Relaxed structures: Ag2P2S3Te3

In Ag2P2S3Te3, every P atom was replaced by As, Sb or Bi. Each began in the structure of Ag2P2S3Te3, and the atoms and the lattice relaxed within its symmetry.

Ag2Sb2S3Te3 (Cm), held on the lattice of Ag2P2S3Te3, relaxed in PBEsol:
{"group": "Cm", "cell": {"a": 11.222, "b": 7.54, "c": 6.422, "beta": 119.73}, "sites": [["Ag", "4b", 0.0097, 0.2609, 0.9518], ["S", "2a", 0.1507, 0, 0.1774], ["S", "2a", 0.1905, 0.5, 0.1447], ["S", "2a", 0.3482, 0.5, 0.8519], ["Sb", "2a", 0.1433, 0.5, 0.4768], ["Sb", "2a", 0.3617, 0, 0.5527], ["Te", "2a", 0.2988, 0, 0.9304], ["Te", "4b", 0.4936, 0.3085, 0.4813]]}
